FeCdGe2As4 (I-4)

FeCdGe2As4 was built from BeCdGe2As4 (I-4) by replacing Be by Fe.

Method
r2SCAN: meta-GGA DFT (VASP), gave the structure
PBEsol: plane-wave DFT (GPAW), relaxed for itself
MACE-MPA-0: machine-learned potential, relaxed for itself
EV93: DFT with a GGA for band gaps (VASP), at the r2SCAN geometry

Computing times, on virtual CPUs of a shared Intel Xeon server
Method | k-points | One run
r2SCAN (VASP) | 9×9×9 | not given
PBEsol (GPAW) | 9×9×9 | 2.9 min on 8 CPUs
EV93 (VASP) | 9×9×9 | not given
HSE06 (VASP) | 5×5×5 | not given
MACE-MPA-0 | n/a | under 1 s on 1 CPU
PBEsol+DMFT (w2dynamics) | 6×6×6 | not given
One run is the wall time to compute the 8-atom cell from scratch, at fixed geometry with those k-points, plus any analysis of its bands, orbitals and charges, which differs between methods. DMFT's k-points and times are for primitive cells, which can have fewer atoms, and one run covers its bands and all the iterations of its loop.

r2SCAN tends to overstate a metal's moments. EV93 is Engel and Vosko's GGA, whose exchange was fitted to atoms' potentials and not to energies. The density of states is a broadened average over interpolated bands, and can be 20% or more from the value at the Fermi level itself. The spins were started parallel, and another order may lie lower.

Structure
The crystal is tetragonal (I-4). Its primitive cell in POSCAR format:
FeCdGe2As4
1.0
-2.9227 2.9227 5.5703
2.9227 -2.9227 5.5703
2.9227 2.9227 -5.5703
Fe Ge As Cd
1 2 4 1
Direct
0 0 0
0.5 0.5 0
0.75 0.25 0.5
0.6468 0.1448 0.0277
0.8552 0.8829 0.502
0.1171 0.6191 0.9723
0.3809 0.3532 0.498
0.25 0.75 0.5

Stability
At 0 K, MACE-MPA-0 finds no imaginary vibration in a supercell of 64 atoms.

Properties
Property | r2SCAN | PBEsol | MACE-MPA-0 | EV93
Formation energy (eV/atom) | −0.045 | 0.069 | 0.035 | n/a
Spin moment per atom (μB) | 0.49 | 0.36 | n/a | 0.47
Volume per atom (Å³) | 23.79 | 23.11 | 23.92 | n/a
Bulk modulus (GPa) | n/a | n/a | 52 | n/a
Density of states at E_F (states/eV per atom) | 0.13 | 0.55 | n/a | 0.39

It has no band gap in r2SCAN, and the states at the Fermi level are mainly Fe d and As p. Dynamical mean-field theory (PBEsol+DMFT in w2dynamics; U = 6.6 eV and J = 0.82 eV on Fe d; a static U of 2 eV on As p) describes the paramagnet at 600 K. Such results depend on U and J, and some true Mott insulators stay metals. The paramagnet is a bad metal, in which d electrons of Fe scatter too strongly to form quasiparticles, so it has no mass enhancement. It has unscreened d moments of up to 2.8 μB.